Monoclinic SnPbGe3Si from first principles

SnPbGe3Si was built from SnGe4Si (Cm; itself made from Ge by substitution) by replacing 25% of the Ge by Pb in an ordered pattern, then rearranging the Pb and Sn atoms into a pattern of space group Cc.

r2SCAN: meta-GGA DFT (VASP), gave the structure
SevenNet-0: machine-learned potential, relaxed for itself

Computing times, on virtual CPUs of a shared Intel Xeon server
Method | k-points | One run
r2SCAN (VASP) | 5×5×4 | not given
r2SCAN (GPAW) | 5×5×4 | 4.6 min on 8 CPUs
rSCAN (VASP) | 5×5×4 | not given
r2SCAN-L (VASP) | 5×5×4 | not given
SevenNet-0 | n/a | under 1 s on 1 CPU
One run is the wall time to compute the 12-atom cell from scratch, at fixed geometry with those k-points, plus any analysis of its bands, orbitals and charges, which differs between methods.

The density of states is a broadened average over interpolated bands, and can be 20% or more from the value at the Fermi level itself. The k-mesh alone can make changes of about 3% in the density of states, so its trend here is hardly resolved.

Monoclinic, Cc (No. 9), with a = 7.357 Å, b = 12.738 Å, c = 7.355 Å, β = 110.1°
Si 4a (0.266, 0.2468, 0.488)
Pb 4a (0.129, 0.5874, 0.123)
Sn 4a (0.130, 0.0876, 0.624)
Ge 4a (0.250, 0.4041, 0.013), 4a (0.239, 0.0904, 0.005), 4a (0.125, 0.2481, 0.129)

Method | Formation energy (eV/atom) | Volume per atom (Å³) | Bulk modulus (GPa) | Density of states within 0.4 eV of E_F (states/eV per atom)
r2SCAN | 0.152 | 26.97 | n/a | 0.06
SevenNet-0 | 0.148 | 28.35 | 49 | n/a

It has no band gap in r2SCAN.

At 0 K, SevenNet-0 finds no imaginary vibration at the zone centre. In r2SCAN it is unstable against its elements.